Relaxed structures: CoFe

In CoFe, every Fe atom was replaced by Al or Ti. Each began in the structure of CoFe, and the atoms and the lattice relaxed within its symmetry.

CoTi (Pm-3m), spin-polarized, relaxed in AM05 (SIESTA) (doubtful):
{"group": "Pm-3m", "cell": {"a": 2.935}, "sites": [["Co", "1b", 0.5, 0.5, 0.5], ["Ti", "1a", 0, 0, 0]]}
